Relaxed structures: MoCo3Si4

One point defect at a time was put into MoCo3Si4: Mo-on-Si antisite (next to 6 Co, 1 Mo and 6 Si); N interstitial. The perfect cell has 32 atoms. Its lattice was held, and the atoms relaxed.

A neutral Mo-on-Si antisite (next to 6 Co, 1 Mo and 6 Si) in MoCo3Si4 (R3), 32-atom cell, relaxed in r2SCAN:
{"group": "R3", "cell": {"a": 12.752, "c": 8.015}, "sites": [["Co", "9b", 0.0076, 0.1234, 0.4065], ["Co", "9b", 0.0083, 0.6281, 0.3743], ["Co", "9b", 0.0394, 0.215, 0.7135], ["Co", "9b", 0.1769, 0.454, 0.6985], ["Mo", "3a", 0, 0, 0.1674], ["Mo", "3a", 0, 0, 0.8531], ["Mo", "9b", 0.0109, 0.5047, 0.8624], ["Si", "9b", 0.0065, 0.5047, 0.163], ["Si", "9b", 0.0542, 0.8532, 0.9424], ["Si", "9b", 0.057, 0.3503, 0.939], ["Si", "9b", 0.1414, 0.1201, 0.6205], ["Si", "9b", 0.1547, 0.7127, 0.9397]]}

A neutral Mo-on-Si antisite (next to 6 Co, 1 Mo and 6 Si) in MoCo3Si4 (R3), 32-atom cell, relaxed in PBEsol:
{"group": "R3", "cell": {"a": 12.741, "c": 7.99}, "sites": [["Co", "9b", 0.0089, 0.6289, 0.3752], ["Co", "9b", 0.0094, 0.126, 0.4025], ["Co", "9b", 0.039, 0.2148, 0.7138], ["Co", "9b", 0.1777, 0.4554, 0.7014], ["Mo", "3a", 0, 0, 0.1638], ["Mo", "3a", 0, 0, 0.8522], ["Mo", "9b", 0.0091, 0.5038, 0.862], ["Si", "9b", 0.0052, 0.5039, 0.1635], ["Si", "9b", 0.0541, 0.853, 0.9432], ["Si", "9b", 0.056, 0.35, 0.9405], ["Si", "9b", 0.1397, 0.119, 0.6176], ["Si", "9b", 0.1543, 0.7107, 0.9415]]}

A neutral N interstitial in MoCo3Si4 (R3), 32-atom cell, relaxed in r2SCAN:
33
Lattice="6.3759 3.6811 -2.6717 -6.3759 3.6811 -2.6717 0 7.3622 2.6717" pbc="T T T"
Mo 0.088 7.381 -4.199
Co -2.512 6.93 -3.061
Co -1.548 10.964 -3.052
Co 0.63 12.458 -3.065
Co -2.283 4.246 -3.014
Co 4.382 4.312 -2.982
Co 1.615 5.449 -2.977
Co 3.9 6.938 -3.016
Co 0.884 9.762 -3.044
Co -4.671 5.404 -2.937
Si -4.069 3.049 -2.196
Si -0.572 5.974 -2.202
Si 1.597 7.583 -2.176
Si -0.895 8.571 -2.201
Si -1.578 13.078 -2.157
Si 2.271 2.993 -2.078
Mo 0.033 3.72 -1.574
Mo -3.131 9.24 -1.551
Mo 3.212 9.275 -1.515
Si -3.1 5.481 -1.288
Si 3.247 5.573 -1.295
Si -0.059 11.024 -1.339
N 2.69 11.286 -0.869
Co -1.475 7.259 -0.383
Co 0.897 6.083 -0.341
Co 0.721 8.738 -0.344
Si -3.841 7.649 0.068
Si 1.567 3.933 0.4
Si -0.523 2.282 0.453
Si -0.932 4.929 0.458
Si 2.635 7.806 0.481
Si -1.587 9.401 0.492
Si 0.079 7.366 1.373

A neutral N interstitial in MoCo3Si4 (R3), 32-atom cell, relaxed in PBEsol:
33
Lattice="6.3704 3.678 -2.6633 -6.3704 3.678 -2.6633 0 7.3559 2.6633" pbc="T T T"
Mo 0.086 7.371 -4.181
Co 0.629 12.465 -3.057
Co -2.27 4.227 -3.004
Co 4.38 4.302 -2.972
Co 1.61 5.439 -2.964
Co -2.509 6.932 -3.047
Co 3.894 6.943 -3.002
Co 0.893 9.746 -3.039
Co -1.554 10.953 -3.037
Co -4.678 5.385 -2.926
Si -4.068 3.042 -2.191
Si -0.575 5.965 -2.197
Si 1.604 7.578 -2.17
Si -0.897 8.572 -2.197
Si -1.575 13.066 -2.15
Si 2.266 2.986 -2.058
Mo 0.029 3.718 -1.563
Mo -3.127 9.236 -1.548
Mo 3.206 9.284 -1.499
Si -3.099 5.47 -1.283
Si 3.248 5.559 -1.294
Si -0.036 11.017 -1.336
N 2.686 11.282 -0.865
Co -1.484 7.247 -0.382
Co 0.907 6.073 -0.346
Co 0.715 8.747 -0.346
Si -3.84 7.648 0.057
Si 1.57 3.927 0.395
Si -0.526 2.277 0.451
Si -0.935 4.935 0.459
Si 2.628 7.796 0.472
Si -1.586 9.386 0.489
Si 0.082 7.362 1.366
